Relaxed structures: TaRh3

In TaRh3, one Rh atom in 24 was replaced by Mn, Sn or Pb. All runs used one cell of 32 atoms, in which the atoms and the lattice relaxed.

TaRh3 (Pm-3m), relaxed in HSEsol:
{"group": "Pm-3m", "cell": {"a": 3.821}, "sites": [["Rh", "3c", 0, 0.5, 0.5], ["Ta", "1a", 0, 0, 0]]}

Mn substituting for Rh in TaRh3 (Pm-3m), 1 in 24, spin-polarized, relaxed in r2SCAN:
{"group": "P4/mmm", "cell": {"a": 7.762, "c": 7.671}, "sites": [["Mn", "1a", 0, 0, 0], ["Rh", "1b", 0, 0, 0.5], ["Rh", "1c", 0.5, 0.5, 0], ["Rh", "1d", 0.5, 0.5, 0.5], ["Rh", "2e", 0, 0.5, 0.5], ["Rh", "2f", 0, 0.5, 0], ["Rh", "8s", 0, 0.2492, 0.2457], ["Rh", "8t", 0.2498, 0.5, 0.2512], ["Ta", "4j", 0.256, 0.256, 0], ["Ta", "4k", 0.2489, 0.2489, 0.5]]}

Mn substituting for Rh in TaRh3 (Pm-3m), 1 in 24, spin-polarized, relaxed in PBEsol:
{"group": "P4/mmm", "cell": {"a": 7.695, "c": 7.663}, "sites": [["Mn", "1a", 0, 0, 0], ["Rh", "1b", 0, 0, 0.5], ["Rh", "1c", 0.5, 0.5, 0], ["Rh", "1d", 0.5, 0.5, 0.5], ["Rh", "2e", 0, 0.5, 0.5], ["Rh", "2f", 0, 0.5, 0], ["Rh", "8s", 0, 0.2485, 0.2462], ["Rh", "8t", 0.2496, 0.5, 0.2508], ["Ta", "4j", 0.2504, 0.2504, 0], ["Ta", "4k", 0.2499, 0.2499, 0.5]]}

Mn substituting for Rh in TaRh3 (Pm-3m), 1 in 24, spin-polarized, relaxed in r2SCAN+rVV10:
{"group": "P4/mmm", "cell": {"a": 7.739, "c": 7.649}, "sites": [["Mn", "1a", 0, 0, 0], ["Rh", "1b", 0, 0, 0.5], ["Rh", "1c", 0.5, 0.5, 0], ["Rh", "1d", 0.5, 0.5, 0.5], ["Rh", "2e", 0, 0.5, 0.5], ["Rh", "2f", 0, 0.5, 0], ["Rh", "8s", 0, 0.2492, 0.2457], ["Rh", "8t", 0.2498, 0.5, 0.2513], ["Ta", "4j", 0.2558, 0.2558, 0], ["Ta", "4k", 0.2489, 0.2489, 0.5]]}

Mn substituting for Rh in TaRh3 (Pm-3m), 1 in 24, spin-polarized, relaxed in HSE06:
{"group": "P4/mmm", "cell": {"a": 7.743, "c": 7.639}, "sites": [["Mn", "1a", 0, 0, 0], ["Rh", "1b", 0, 0, 0.5], ["Rh", "1c", 0.5, 0.5, 0], ["Rh", "1d", 0.5, 0.5, 0.5], ["Rh", "2e", 0, 0.5, 0.5], ["Rh", "2f", 0, 0.5, 0], ["Rh", "8s", 0, 0.2499, 0.2468], ["Rh", "8t", 0.25, 0.5, 0.2515], ["Ta", "4j", 0.2576, 0.2576, 0], ["Ta", "4k", 0.2488, 0.2488, 0.5]]}

Mn substituting for Rh in TaRh3 (Pm-3m), 1 in 24, spin-polarized, relaxed in HSEsol:
{"group": "P4/mmm", "cell": {"a": 7.686, "c": 7.587}, "sites": [["Mn", "1a", 0, 0, 0], ["Rh", "1b", 0, 0, 0.5], ["Rh", "1c", 0.5, 0.5, 0], ["Rh", "1d", 0.5, 0.5, 0.5], ["Rh", "2e", 0, 0.5, 0.5], ["Rh", "2f", 0, 0.5, 0], ["Rh", "8s", 0, 0.2498, 0.2468], ["Rh", "8t", 0.2499, 0.5, 0.2514], ["Ta", "4j", 0.2571, 0.2571, 0], ["Ta", "4k", 0.2489, 0.2489, 0.5]]}

Sn substituting for Rh in TaRh3 (Pm-3m), 1 in 24, relaxed in r2SCAN:
{"group": "P4/mmm", "cell": {"a": 7.809, "c": 7.676}, "sites": [["Rh", "1b", 0, 0, 0.5], ["Rh", "1c", 0.5, 0.5, 0], ["Rh", "1d", 0.5, 0.5, 0.5], ["Rh", "2e", 0, 0.5, 0.5], ["Rh", "2f", 0, 0.5, 0], ["Rh", "8s", 0, 0.2524, 0.2497], ["Rh", "8t", 0.2499, 0.5, 0.2514], ["Sn", "1a", 0, 0, 0], ["Ta", "4j", 0.2625, 0.2625, 0], ["Ta", "4k", 0.2487, 0.2487, 0.5]]}

Sn substituting for Rh in TaRh3 (Pm-3m), 1 in 24, relaxed in PBEsol:
{"group": "P4/mmm", "cell": {"a": 7.769, "c": 7.647}, "sites": [["Rh", "1b", 0, 0, 0.5], ["Rh", "1c", 0.5, 0.5, 0], ["Rh", "1d", 0.5, 0.5, 0.5], ["Rh", "2e", 0, 0.5, 0.5], ["Rh", "2f", 0, 0.5, 0], ["Rh", "8s", 0, 0.2526, 0.2499], ["Rh", "8t", 0.2499, 0.5, 0.2513], ["Sn", "1a", 0, 0, 0], ["Ta", "4j", 0.262, 0.262, 0], ["Ta", "4k", 0.2488, 0.2488, 0.5]]}

Sn substituting for Rh in TaRh3 (Pm-3m), 1 in 24, relaxed in r2SCAN+rVV10:
{"group": "P4/mmm", "cell": {"a": 7.785, "c": 7.654}, "sites": [["Rh", "1b", 0, 0, 0.5], ["Rh", "1c", 0.5, 0.5, 0], ["Rh", "1d", 0.5, 0.5, 0.5], ["Rh", "2e", 0, 0.5, 0.5], ["Rh", "2f", 0, 0.5, 0], ["Rh", "8s", 0, 0.2524, 0.2497], ["Rh", "8t", 0.2499, 0.5, 0.2514], ["Sn", "1a", 0, 0, 0], ["Ta", "4j", 0.2623, 0.2623, 0], ["Ta", "4k", 0.2488, 0.2488, 0.5]]}

Sn substituting for Rh in TaRh3 (Pm-3m), 1 in 24, relaxed in HSE06:
{"group": "P4/mmm", "cell": {"a": 7.779, "c": 7.644}, "sites": [["Rh", "1b", 0, 0, 0.5], ["Rh", "1c", 0.5, 0.5, 0], ["Rh", "1d", 0.5, 0.5, 0.5], ["Rh", "2e", 0, 0.5, 0.5], ["Rh", "2f", 0, 0.5, 0], ["Rh", "8s", 0, 0.2522, 0.2496], ["Rh", "8t", 0.2498, 0.5, 0.2515], ["Sn", "1a", 0, 0, 0], ["Ta", "4j", 0.2632, 0.2632, 0], ["Ta", "4k", 0.2488, 0.2488, 0.5]]}

Sn substituting for Rh in TaRh3 (Pm-3m), 1 in 24, relaxed in HSEsol:
{"group": "P4/mmm", "cell": {"a": 7.723, "c": 7.592}, "sites": [["Rh", "1b", 0, 0, 0.5], ["Rh", "1c", 0.5, 0.5, 0], ["Rh", "1d", 0.5, 0.5, 0.5], ["Rh", "2e", 0, 0.5, 0.5], ["Rh", "2f", 0, 0.5, 0], ["Rh", "8s", 0, 0.2522, 0.2497], ["Rh", "8t", 0.2499, 0.5, 0.2515], ["Sn", "1a", 0, 0, 0], ["Ta", "4j", 0.2629, 0.2629, 0], ["Ta", "4k", 0.2489, 0.2489, 0.5]]}

Pb substituting for Rh in TaRh3 (Pm-3m), 1 in 24, relaxed in r2SCAN:
{"group": "P4/mmm", "cell": {"a": 7.82, "c": 7.694}, "sites": [["Pb", "1a", 0, 0, 0], ["Rh", "1b", 0, 0, 0.5], ["Rh", "1c", 0.5, 0.5, 0], ["Rh", "1d", 0.5, 0.5, 0.5], ["Rh", "2e", 0, 0.5, 0.5], ["Rh", "2f", 0, 0.5, 0], ["Rh", "8s", 0, 0.2542, 0.2527], ["Rh", "8t", 0.2502, 0.5, 0.2512], ["Ta", "4j", 0.2639, 0.2639, 0], ["Ta", "4k", 0.2488, 0.2488, 0.5]]}

Pb substituting for Rh in TaRh3 (Pm-3m), 1 in 24, relaxed in PBEsol:
{"group": "P4/mmm", "cell": {"a": 7.781, "c": 7.663}, "sites": [["Pb", "1a", 0, 0, 0], ["Rh", "1b", 0, 0, 0.5], ["Rh", "1c", 0.5, 0.5, 0], ["Rh", "1d", 0.5, 0.5, 0.5], ["Rh", "2e", 0, 0.5, 0.5], ["Rh", "2f", 0, 0.5, 0], ["Rh", "8s", 0, 0.2543, 0.2527], ["Rh", "8t", 0.2502, 0.5, 0.2512], ["Ta", "4j", 0.2633, 0.2633, 0], ["Ta", "4k", 0.2489, 0.2489, 0.5]]}

Pb substituting for Rh in TaRh3 (Pm-3m), 1 in 24, relaxed in r2SCAN+rVV10:
{"group": "P4/mmm", "cell": {"a": 7.796, "c": 7.671}, "sites": [["Pb", "1a", 0, 0, 0], ["Rh", "1b", 0, 0, 0.5], ["Rh", "1c", 0.5, 0.5, 0], ["Rh", "1d", 0.5, 0.5, 0.5], ["Rh", "2e", 0, 0.5, 0.5], ["Rh", "2f", 0, 0.5, 0], ["Rh", "8s", 0, 0.2541, 0.2525], ["Rh", "8t", 0.2502, 0.5, 0.2513], ["Ta", "4j", 0.2636, 0.2636, 0], ["Ta", "4k", 0.2489, 0.2489, 0.5]]}

Pb substituting for Rh in TaRh3 (Pm-3m), 1 in 24, relaxed in HSE06:
{"group": "P4/mmm", "cell": {"a": 7.79, "c": 7.661}, "sites": [["Pb", "1a", 0, 0, 0], ["Rh", "1b", 0, 0, 0.5], ["Rh", "1c", 0.5, 0.5, 0], ["Rh", "1d", 0.5, 0.5, 0.5], ["Rh", "2e", 0, 0.5, 0.5], ["Rh", "2f", 0, 0.5, 0], ["Rh", "8s", 0, 0.2537, 0.2527], ["Rh", "8t", 0.2501, 0.5, 0.2513], ["Ta", "4j", 0.2645, 0.2645, 0], ["Ta", "4k", 0.2489, 0.2489, 0.5]]}

Pb substituting for Rh in TaRh3 (Pm-3m), 1 in 24, relaxed in HSEsol:
{"group": "P4/mmm", "cell": {"a": 7.733, "c": 7.609}, "sites": [["Pb", "1a", 0, 0, 0], ["Rh", "1b", 0, 0, 0.5], ["Rh", "1c", 0.5, 0.5, 0], ["Rh", "1d", 0.5, 0.5, 0.5], ["Rh", "2e", 0, 0.5, 0.5], ["Rh", "2f", 0, 0.5, 0], ["Rh", "8s", 0, 0.2537, 0.2526], ["Rh", "8t", 0.2501, 0.5, 0.2513], ["Ta", "4j", 0.2642, 0.2642, 0], ["Ta", "4k", 0.249, 0.249, 0.5]]}
